Relaxed structures: GaS

One point defect at a time was put into GaS: Ga vacancy (site 2 of 4); S vacancy (site 4 of 4); Ga interstitial. The perfect cell has 48 atoms. Its lattice was held, and the atoms relaxed.

A neutral Ga vacancy (site 2 of 4) in GaS (P63mc), 48-atom cell, spin-polarized, relaxed in PBE+D3(BJ):
{"group": "P31m", "cell": {"a": 6.22, "c": 30.821}, "sites": [["Ga", "1a", 0, 0, 0.0401], ["Ga", "1a", 0, 0, 0.4994], ["Ga", "1a", 0, 0, 0.9604], ["Ga", "2b", "1/3", "2/3", 0.0402], ["Ga", "2b", "1/3", "2/3", 0.459], ["Ga", "2b", "1/3", "2/3", 0.5395], ["Ga", "2b", "1/3", "2/3", 0.9604], ["Ga", "3c", 0, 0.3335, 0.7025], ["Ga", "3c", 0, 0.334, 0.7822], ["Ga", "3c", 0, 0.666, 0.2178], ["Ga", "3c", 0, 0.6665, 0.2975], ["S", "1a", 0, 0, 0.1826], ["S", "1a", 0, 0, 0.3327], ["S", "1a", 0, 0, 0.6673], ["S", "1a", 0, 0, 0.8175], ["S", "2b", "1/3", "2/3", 0.1822], ["S", "2b", "1/3", "2/3", 0.3331], ["S", "2b", "1/3", "2/3", 0.6669], ["S", "2b", "1/3", "2/3", 0.8178], ["S", "3c", 0, 0.2952, 0.4379], ["S", "3c", 0, 0.2954, 0.5607], ["S", "3c", 0, 0.6667, 0.9249], ["S", "3c", 0, 0.6667, 0.0756]]}

A neutral S vacancy (site 4 of 4) in GaS (P63mc), 48-atom cell, relaxed in PBE+D3(BJ):
{"group": "P31m", "cell": {"a": 6.22, "c": 30.821}, "sites": [["Ga", "1a", 0, 0, 0.0376], ["Ga", "1a", 0, 0, 0.461], ["Ga", "1a", 0, 0, 0.5403], ["Ga", "1a", 0, 0, 0.958], ["Ga", "2b", "1/3", "2/3", 0.0378], ["Ga", "2b", "1/3", "2/3", 0.4618], ["Ga", "2b", "1/3", "2/3", 0.5414], ["Ga", "2b", "1/3", "2/3", 0.9583], ["Ga", "3c", 0, 0.2885, 0.7056], ["Ga", "3c", 0, 0.3192, 0.786], ["Ga", "3c", 0, 0.6667, 0.2899], ["Ga", "3c", 0, 0.6667, 0.2104], ["S", "1a", 0, 0, 0.1751], ["S", "1a", 0, 0, 0.3252], ["S", "1a", 0, 0, 0.8262], ["S", "2b", "1/3", "2/3", 0.1751], ["S", "2b", "1/3", "2/3", 0.3252], ["S", "2b", "1/3", "2/3", 0.6749], ["S", "2b", "1/3", "2/3", 0.8187], ["S", "3c", 0, 0.3313, 0.5764], ["S", "3c", 0, 0.3343, 0.4262], ["S", "3c", 0, 0.666, 0.9229], ["S", "3c", 0, 0.6669, 0.0731]]}

A neutral Ga interstitial in GaS (P63mc), 48-atom cell, relaxed in PBE+D3(BJ):
{"group": "P31m", "cell": {"a": 6.22, "c": 30.821}, "sites": [["Ga", "1a", 0, 0, 0.2066], ["Ga", "1a", 0, 0, 0.2856], ["Ga", "1a", 0, 0, 0.6241], ["Ga", "2b", "1/3", "2/3", 0.2066], ["Ga", "2b", "1/3", "2/3", 0.2857], ["Ga", "3c", 0, 0.3291, 0.5278], ["Ga", "3c", 0, 0.3304, 0.4487], ["Ga", "3c", 0, 0.3331, 0.0415], ["Ga", "3c", 0, 0.3331, 0.9625], ["Ga", "3c", 0, 0.6696, 0.7994], ["Ga", "3c", 0, 0.671, 0.7203], ["S", "1a", 0, 0, 0.0766], ["S", "1a", 0, 0, 0.9273], ["S", "2b", "1/3", "2/3", 0.0765], ["S", "2b", "1/3", "2/3", 0.9274], ["S", "3c", 0, 0.3332, 0.3208], ["S", "3c", 0, 0.3334, 0.1716], ["S", "3c", 0, 0.3355, 0.8341], ["S", "3c", 0, 0.3357, 0.6835], ["S", "3c", 0, 0.6643, 0.5647], ["S", "3c", 0, 0.6645, 0.4139]]}
